Relaxed structures: Mo5Ir4Rh

The amount of W in Mo5Ir4Rh was varied, by putting it in place of one Mo atom (site 2 of 3) in cells of 50, 20 and 10 atoms. In each cell the atoms and the lattice relaxed.

Mo5Ir4Rh (P4/mmm), relaxed in vdW-DF3-opt1 (Quantum ESPRESSO):
{"group": "P4/mmm", "cell": {"a": 2.742, "c": 19.453}, "sites": [["Ir", "2h", 0.5, 0.5, 0.1002], ["Ir", "2h", 0.5, 0.5, 0.3008], ["Mo", "1a", 0, 0, 0], ["Mo", "2g", 0, 0, 0.2004], ["Mo", "2g", 0, 0, 0.4006], ["Rh", "1d", 0.5, 0.5, 0.5]]}

Mo5Ir4Rh (P4/mmm), relaxed in HSE06 (our DFT code):
{"group": "P4/mmm", "cell": {"a": 2.734, "c": 19.349}, "sites": [["Ir", "2h", 0.5, 0.5, 0.1002], ["Ir", "2h", 0.5, 0.5, 0.3006], ["Mo", "1a", 0, 0, 0], ["Mo", "2g", 0, 0, 0.2004], ["Mo", "2g", 0, 0, 0.4003], ["Rh", "1d", 0.5, 0.5, 0.5]]}

Mo5Ir4Rh (P4/mmm), relaxed in HSE03 (our DFT code):
{"group": "P4/mmm", "cell": {"a": 2.735, "c": 19.364}, "sites": [["Ir", "2h", 0.5, 0.5, 0.1002], ["Ir", "2h", 0.5, 0.5, 0.3006], ["Mo", "1a", 0, 0, 0], ["Mo", "2g", 0, 0, 0.2004], ["Mo", "2g", 0, 0, 0.4003], ["Rh", "1d", 0.5, 0.5, 0.5]]}

W substituting for Mo (site 2 of 3) in Mo5Ir4Rh (P4/mmm), 4% W, relaxed in r2SCAN (our DFT code):
{"group": "P4", "cell": {"a": 6.146, "c": 19.463}, "sites": [["Ir", "1b", 0.5, 0.5, 0.1001], ["Ir", "1b", 0.5, 0.5, 0.3008], ["Ir", "1b", 0.5, 0.5, 0.6993], ["Ir", "1b", 0.5, 0.5, 0.8998], ["Ir", "4d", 0.0999, 0.3, 0.3005], ["Ir", "4d", 0.0999, 0.3, 0.1003], ["Ir", "4d", 0.1, 0.3001, 0.8998], ["Ir", "4d", 0.1, 0.3, 0.6993], ["Mo", "1a", 0, 0, 0.4005], ["Mo", "1a", 0, 0, 0.5996], ["Mo", "1a", 0, 0, 0.7997], ["Mo", "1a", 0, 0, 0.9999], ["Mo", "4d", 0.1999, 0.6004, 0.4004], ["Mo", "4d", 0.2, 0.6003, 0], ["Mo", "4d", 0.2, 0.6, 0.7996], ["Mo", "4d", 0.2, 0.6, 0.5997], ["Mo", "4d", 0.201, 0.5989, 0.2003], ["Rh", "1b", 0.5, 0.5, 0.5001], ["Rh", "4d", 0.1, 0.3, 0.5], ["W", "1a", 0, 0, 0.2003]]}

W substituting for Mo (site 2 of 3) in Mo5Ir4Rh (P4/mmm), 4% W, relaxed in PBEsol (our DFT code):
{"group": "P4", "cell": {"a": 6.114, "c": 19.383}, "sites": [["Ir", "1b", 0.5, 0.5, 0.1001], ["Ir", "1b", 0.5, 0.5, 0.3008], ["Ir", "1b", 0.5, 0.5, 0.6993], ["Ir", "1b", 0.5, 0.5, 0.8997], ["Ir", "4d", 0.0999, 0.3001, 0.3007], ["Ir", "4d", 0.0999, 0.3001, 0.1003], ["Ir", "4d", 0.1, 0.3001, 0.8997], ["Ir", "4d", 0.1, 0.3, 0.6993], ["Mo", "1a", 0, 0, 0.4007], ["Mo", "1a", 0, 0, 0.5995], ["Mo", "1a", 0, 0, 0.7996], ["Mo", "1a", 0, 0, 0.9999], ["Mo", "4d", 0.1999, 0.6003, 0.4006], ["Mo", "4d", 0.2, 0.6003, 0.9999], ["Mo", "4d", 0.2, 0.6, 0.7995], ["Mo", "4d", 0.2, 0.6, 0.5995], ["Mo", "4d", 0.2009, 0.5988, 0.2004], ["Rh", "1b", 0.5, 0.5, 0.5001], ["Rh", "4d", 0.1, 0.3, 0.5], ["W", "1a", 0, 0, 0.2004]]}

W substituting for Mo (site 2 of 3) in Mo5Ir4Rh (P4/mmm), 10% W, relaxed in r2SCAN (our DFT code):
20
Lattice="-2.7497 2.7497 0 -2.7497 -2.7497 0 2.7497 0 19.4674" pbc="T T T"
Mo -2.75 0 -0.001
Ir -1.375 -1.375 1.951
Ir -1.375 1.375 1.951
Mo -2.75 0 3.9
W 0 0 3.9
Ir -1.375 -1.375 5.849
Ir -1.375 1.375 5.849
Mo -2.75 0 7.794
Mo 0 0 7.799
Rh -1.375 -1.375 9.736
Rh -1.375 1.375 9.736
Mo -2.75 0 11.675
Mo 0 0 11.676
Ir -1.375 -1.375 13.616
Ir -1.375 1.375 13.616
Mo -2.75 0 15.566
Mo 0 0 15.567
Ir -1.375 -1.375 17.516
Ir -1.375 1.375 17.516
Mo -2.75 0 19.462

W substituting for Mo (site 2 of 3) in Mo5Ir4Rh (P4/mmm), 10% W, relaxed in PBEsol (our DFT code):
20
Lattice="-2.7348 2.7348 0 -2.7348 -2.7348 0 2.7348 0 19.3949" pbc="T T T"
Mo -2.735 0 -0.002
Ir -1.367 -1.367 1.942
Ir -1.367 1.367 1.942
Mo -2.735 0 3.887
W 0 0 3.887
Ir -1.367 -1.367 5.832
Ir -1.367 1.367 5.832
Mo -2.735 0 7.77
Mo 0 0 7.774
Rh -1.367 -1.367 9.701
Rh -1.367 1.367 9.701
Mo -2.735 0 11.628
Mo 0 0 11.629
Ir -1.367 -1.367 13.563
Ir -1.367 1.367 13.563
Mo -2.735 0 15.507
Mo 0 0 15.507
Ir -1.367 -1.367 17.448
Ir -1.367 1.367 17.448
Mo -2.735 0 19.389

W substituting for Mo (site 2 of 3) in Mo5Ir4Rh (P4/mmm), 20% W, relaxed in r2SCAN (our DFT code):
10
Lattice="2.7499 0 0 0 2.7499 0 0 0 19.4844" pbc="T T T"
Ir 1.375 1.375 1.956
W 0 0 3.904
Ir 1.375 1.375 5.855
Mo 0 0 7.807
Rh 1.375 1.375 9.746
Mo 0 0 11.687
Ir 1.375 1.375 13.625
Mo 0 0 15.579
Ir 1.375 1.375 17.527
Mo 0 0 19.479

W substituting for Mo (site 2 of 3) in Mo5Ir4Rh (P4/mmm), 20% W, relaxed in PBEsol (our DFT code):
10
Lattice="2.7361 0 0 0 2.7361 0 0 0 19.4048" pbc="T T T"
Ir 1.368 1.368 1.944
W 0 0 3.889
Ir 1.368 1.368 5.837
Mo 0 0 7.78
Rh 1.368 1.368 9.709
Mo 0 0 11.636
Ir 1.368 1.368 13.568
Mo 0 0 15.513
Ir 1.368 1.368 17.453
Mo 0 0 19.398

W substituting for Mo (site 2 of 3) in Mo5Ir4Rh (P4/mmm), 20% W, relaxed in vdW-DF3-opt1 (Quantum ESPRESSO):
10
Lattice="2.7453 0 0 0 2.7453 0 0 0 19.4654" pbc="T T T"
Ir 1.373 1.373 1.949
W 0 0 3.901
Ir 1.373 1.373 5.855
Mo 0 0 7.806
Rh 1.373 1.373 9.74
Mo 0 0 11.673
Ir 1.373 1.373 13.611
Mo 0 0 15.561
Ir 1.373 1.373 17.507
Mo 0 0 19.457

W substituting for Mo (site 2 of 3) in Mo5Ir4Rh (P4/mmm), 20% W, relaxed in HSE06 (our DFT code):
10
Lattice="2.7361 0 0 0 2.7361 0 0 0 19.3709" pbc="T T T"
Ir 1.368 1.368 1.933
W 0 0 3.882
Ir 1.368 1.368 5.83
Mo 0 0 7.766
Rh 1.368 1.368 9.693
Mo 0 0 11.621
Ir 1.368 1.368 13.548
Mo 0 0 15.486
Ir 1.368 1.368 17.422
Mo 0 0 19.36

W substituting for Mo (site 2 of 3) in Mo5Ir4Rh (P4/mmm), 20% W, relaxed in HSE03 (our DFT code):
10
Lattice="2.738 0 0 0 2.738 0 0 0 19.3856" pbc="T T T"
Ir 1.369 1.369 1.934
W 0 0 3.884
Ir 1.369 1.369 5.834
Mo 0 0 7.771
Rh 1.369 1.369 9.701
Mo 0 0 11.629
Ir 1.369 1.369 13.559
Mo 0 0 15.497
Ir 1.369 1.369 17.435
Mo 0 0 19.375
